Relaxed structures: K2PtH4

Films of K2PtH4 with (100) faces were cut to different thicknesses. Each has the bulk's composition, and bare surfaces. Indices refer to the conventional cell of the ordered crystal (I4/mmm). The in-plane lattice was held at the bulk's, and all atoms relaxed.

The (100) surface of K2PtH4 (I4/mmm), 11.4 Å film, relaxed in PBEsol (VASP):
28
Lattice="5.6964 0 0 0 7.6871 0 0 0 23.8807" pbc="T T F"
H 1.741 3.844 6.64
H 3.955 3.844 6.64
K 0 2.069 7.743
K 0 5.618 7.743
Pt 2.848 3.844 7.848
H 1.654 3.844 9.012
H 4.043 3.844 9.012
H 1.176 0 9.227
H 4.52 0 9.227
Pt 0 0 10.392
K 2.848 1.924 10.557
K 2.848 5.763 10.557
H 1.153 0 11.572
H 4.544 0 11.572
H 1.695 3.844 12.309
H 4.001 3.844 12.309
K 0 1.919 13.324
K 0 5.768 13.324
Pt 2.848 3.844 13.488
H 1.672 3.844 14.654
H 4.024 3.844 14.654
H 1.194 0 14.869
H 4.502 0 14.869
Pt 0 0 16.033
K 2.848 1.775 16.138
K 2.848 5.912 16.138
H 1.107 0 17.241
H 4.59 0 17.241
